Computed properties of InGa3PBi3 (Pmm2)

InGa3PBi3 was built from InAl3PSb3 (Pmm2; itself made from AlSb by substitution) by replacing Al by Ga, then replacing Sb by Bi.

How was it computed?
Structure relaxed by r2SCAN in our DFT code. Relaxed separately: PBEsol (our DFT code), the machine-learned potential PET-OMat-S and AM05 (VASP).

Computing times, on virtual CPUs of a shared AMD EPYC server
Method | k-points | One run
r2SCAN (our DFT code) | 9×9×3 | 2.3 min on 1 CPU
PBEsol (our DFT code) | 9×9×3 | 76 s on 1 CPU
AM05 (VASP) | 9×9×3 | not given
SCAN (VASP) | 9×9×3 | not given
HSE06 (our DFT code) | 9×9×3 | 1.7 min on 8 CPUs
PET-OMat-S | n/a | under 1 s on 1 CPU
One run is the wall time to compute the 8-atom cell from scratch, at fixed geometry with those k-points, plus any analysis of its bands, orbitals and charges, which differs between methods.

The formation energy's elemental references include orthorhombic P. The density of states is a broadened average over interpolated bands, and can be 20% or more from the value at the Fermi level itself.

What does the calculation predict?
Property | Method and value
Formation energy (eV/atom) | r2SCAN gives −0.052, PBEsol gives 0.037, PET-OMat-S gives 0.021, AM05 gives 0.033
Volume per atom (Å³) | r2SCAN gives 30.21, PBEsol gives 29.86, PET-OMat-S gives 31.64, AM05 gives 30.16
Bulk modulus (GPa) | PBEsol gives 46, PET-OMat-S gives 38
Density of states at E_F (states/eV per atom) | r2SCAN gives 0.08, PBEsol gives 0.16, AM05 gives 0.15
Shear modulus (GPa) | PBEsol gives 19, PET-OMat-S gives 18
Debye temperature from elasticity (K) | PBEsol gives 178, PET-OMat-S gives 174
Highest phonon at Γ (cm⁻¹) | r2SCAN gives 286, PBEsol gives 275, PET-OMat-S gives 259

It has no band gap in r2SCAN.

What is known of its stability?
At 0 K, r2SCAN finds no imaginary vibration at the zone centre, though PET-OMat-S finds a vibration that is very soft or unstable.

Where are the atoms?
The crystal is orthorhombic (Pmm2). Its primitive cell in fractional coordinates:
a, b, c = 4.382, 4.378, 12.596 Å; α, β, γ = 90°, 90°, 90°
Ga 0 0 0.9832
Ga 0 0 0.5318
Ga 0.5 0.5 0.7268
P 0.5 0 0.6293
In 0.5 0.5 0.2585
Bi 0.5 0 0.1114
Bi 0 0.5 0.404
Bi 0 0.5 0.855